Relaxed structures: C22H18O2

Hydrostatic pressure was applied to C22H18O2. The atoms and the lattice relaxed at each pressure.

C22H18O2 (P-1), at 3 GPa, relaxed in rVV10 (doubtful: the result may have an error that comes from the set-up or the analysis):
{"group": "P-1", "cell": {"a": 7.833, "b": 9.064, "c": 9.788, "alpha": 104.37, "beta": 101.15, "gamma": 90.39}, "sites": [["C", "2i", 0.0129, 0.7941, 0.8921], ["C", "2i", 0.0295, 0.343, 0.2135], ["C", "2i", 0.076, 0.984, 0.3398], ["C", "2i", 0.0966, 0.5813, 0.7157], ["C", "2i", 0.1392, 0.1228, 0.4385], ["C", "2i", 0.1414, 0.848, 0.3623], ["C", "2i", 0.1818, 0.8627, 0.9277], ["C", "2i", 0.2335, 0.3216, 0.9082], ["C", "2i", 0.2655, 0.6458, 0.7556], ["C", "2i", 0.2702, 0.1248, 0.5574], ["C", "2i", 0.2724, 0.8486, 0.4825], ["C", "2i", 0.2882, 0.5724, 0.0976], ["C", "2i", 0.3069, 0.7878, 0.8581], ["C", "2i", 0.3297, 0.4089, 0.0543], ["C", "2i", 0.3369, 0.7014, 0.5043], ["C", "2i", 0.3378, 0.9884, 0.5807], ["C", "2i", 0.4354, 0.5893, 0.7154], ["C", "2i", 0.4432, 0.3451, 0.1397], ["C", "2i", 0.4528, 0.1497, 0.2598], ["C", "2i", 0.4755, 0.9951, 0.7098], ["C", "2i", 0.4879, 0.6981, 0.6249], ["C", "2i", 0.4981, 0.182, 0.1186], ["H", "2i", 0.0251, 0.0166, 0.7538], ["H", "2i", 0.0613, 0.4734, 0.6346], ["H", "2i", 0.0862, 0.1533, 0.051], ["H", "2i", 0.0867, 0.229, 0.4211], ["H", "2i", 0.0928, 0.739, 0.2881], ["H", "2i", 0.093, 0.3368, 0.899], ["H", "2i", 0.1464, 0.5798, 0.0895], ["H", "2i", 0.1611, 0.3934, 0.2405], ["H", "2i", 0.2159, 0.9658, 0.0143], ["H", "2i", 0.2562, 0.1998, 0.8834], ["H", "2i", 0.2739, 0.3686, 0.8254], ["H", "2i", 0.3105, 0.132, 0.2397], ["H", "2i", 0.3217, 0.2312, 0.6354], ["H", "2i", 0.3246, 0.6356, 0.025], ["H", "2i", 0.3538, 0.6305, 0.2068], ["H", "2i", 0.4031, 0.3507, 0.424], ["H", "2i", 0.4362, 0.4682, 0.6634], ["H", "2i", 0.4376, 0.0996, 0.0196], ["O", "2i", 0.2646, 0.5798, 0.4263], ["O", "2i", 0.4681, 0.881, 0.2067]]}

C22H18O2 (P-1), at 3 GPa, relaxed in r2SCAN+D3(BJ):
{"group": "P-1", "cell": {"a": 7.786, "b": 9.061, "c": 9.732, "alpha": 104.16, "beta": 100.98, "gamma": 90.83}, "sites": [["C", "2i", 0.0122, 0.7933, 0.8906], ["C", "2i", 0.0304, 0.3429, 0.2147], ["C", "2i", 0.0781, 0.9801, 0.3396], ["C", "2i", 0.0958, 0.5821, 0.7153], ["C", "2i", 0.1412, 0.1184, 0.4379], ["C", "2i", 0.1433, 0.8453, 0.3627], ["C", "2i", 0.1815, 0.8615, 0.9269], ["C", "2i", 0.235, 0.3223, 0.9083], ["C", "2i", 0.265, 0.6464, 0.7556], ["C", "2i", 0.2712, 0.1211, 0.5572], ["C", "2i", 0.2736, 0.8469, 0.4831], ["C", "2i", 0.2901, 0.5707, 0.0974], ["C", "2i", 0.3068, 0.7873, 0.8581], ["C", "2i", 0.3311, 0.4084, 0.0542], ["C", "2i", 0.3384, 0.7011, 0.5051], ["C", "2i", 0.3385, 0.986, 0.5811], ["C", "2i", 0.4352, 0.5904, 0.7159], ["C", "2i", 0.4436, 0.3446, 0.1394], ["C", "2i", 0.4524, 0.15, 0.2592], ["C", "2i", 0.4757, 0.9936, 0.7104], ["C", "2i", 0.4888, 0.699, 0.6259], ["C", "2i", 0.4979, 0.1825, 0.1182], ["H", "2i", 0.0222, 0.021, 0.7543], ["H", "2i", 0.0603, 0.4747, 0.6348], ["H", "2i", 0.0871, 0.1547, 0.053], ["H", "2i", 0.0889, 0.2234, 0.4196], ["H", "2i", 0.0947, 0.336, 0.8995], ["H", "2i", 0.0955, 0.7366, 0.2891], ["H", "2i", 0.1486, 0.5771, 0.0892], ["H", "2i", 0.1623, 0.3929, 0.2417], ["H", "2i", 0.2161, 0.9638, 0.0132], ["H", "2i", 0.2587, 0.2018, 0.8827], ["H", "2i", 0.2751, 0.3711, 0.8265], ["H", "2i", 0.3102, 0.1313, 0.2391], ["H", "2i", 0.3224, 0.2269, 0.6349], ["H", "2i", 0.3267, 0.6333, 0.0245], ["H", "2i", 0.3556, 0.6285, 0.2062], ["H", "2i", 0.402, 0.3489, 0.4224], ["H", "2i", 0.4354, 0.4704, 0.6636], ["H", "2i", 0.4376, 0.1005, 0.0196], ["O", "2i", 0.2677, 0.5803, 0.4272], ["O", "2i", 0.4697, 0.8839, 0.2062]]}

C22H18O2 (P-1), at 4 GPa, relaxed in rVV10 (doubtful: the result may have an error that comes from the set-up or the analysis):
{"group": "P-1", "cell": {"a": 7.776, "b": 9.003, "c": 9.661, "alpha": 104.59, "beta": 100.9, "gamma": 90.07}, "sites": [["C", "2i", 0.0111, 0.7944, 0.8964], ["C", "2i", 0.0306, 0.3433, 0.2112], ["C", "2i", 0.0711, 0.9856, 0.3383], ["C", "2i", 0.0965, 0.5808, 0.7159], ["C", "2i", 0.1363, 0.1256, 0.4372], ["C", "2i", 0.1376, 0.8485, 0.3607], ["C", "2i", 0.1801, 0.8642, 0.9316], ["C", "2i", 0.2342, 0.3211, 0.904], ["C", "2i", 0.2656, 0.6462, 0.7558], ["C", "2i", 0.27, 0.1275, 0.5558], ["C", "2i", 0.271, 0.8491, 0.4809], ["C", "2i", 0.2854, 0.5732, 0.0962], ["C", "2i", 0.3062, 0.7895, 0.8596], ["C", "2i", 0.3291, 0.4091, 0.0519], ["C", "2i", 0.335, 0.7011, 0.5031], ["C", "2i", 0.3381, 0.99, 0.5792], ["C", "2i", 0.4368, 0.5885, 0.7149], ["C", "2i", 0.4424, 0.345, 0.1387], ["C", "2i", 0.4514, 0.1496, 0.2604], ["C", "2i", 0.4784, 0.9965, 0.708], ["C", "2i", 0.4888, 0.6973, 0.6229], ["C", "2i", 0.4977, 0.1807, 0.1173], ["H", "2i", 0.0319, 0.015, 0.7552], ["H", "2i", 0.0615, 0.4721, 0.6337], ["H", "2i", 0.0831, 0.2327, 0.4202], ["H", "2i", 0.0877, 0.7386, 0.2867], ["H", "2i", 0.0886, 0.1535, 0.0445], ["H", "2i", 0.0928, 0.3372, 0.8942], ["H", "2i", 0.1426, 0.58, 0.0877], ["H", "2i", 0.1626, 0.394, 0.2381], ["H", "2i", 0.2142, 0.9673, 0.0201], ["H", "2i", 0.2572, 0.1982, 0.8789], ["H", "2i", 0.2761, 0.3681, 0.8207], ["H", "2i", 0.3081, 0.133, 0.2401], ["H", "2i", 0.3223, 0.6373, 0.0235], ["H", "2i", 0.3232, 0.2346, 0.6335], ["H", "2i", 0.3501, 0.6314, 0.207], ["H", "2i", 0.4017, 0.3523, 0.4277], ["H", "2i", 0.437, 0.0978, 0.0172], ["H", "2i", 0.4382, 0.4663, 0.6626], ["O", "2i", 0.2606, 0.5787, 0.4262], ["O", "2i", 0.4631, 0.8789, 0.2088]]}
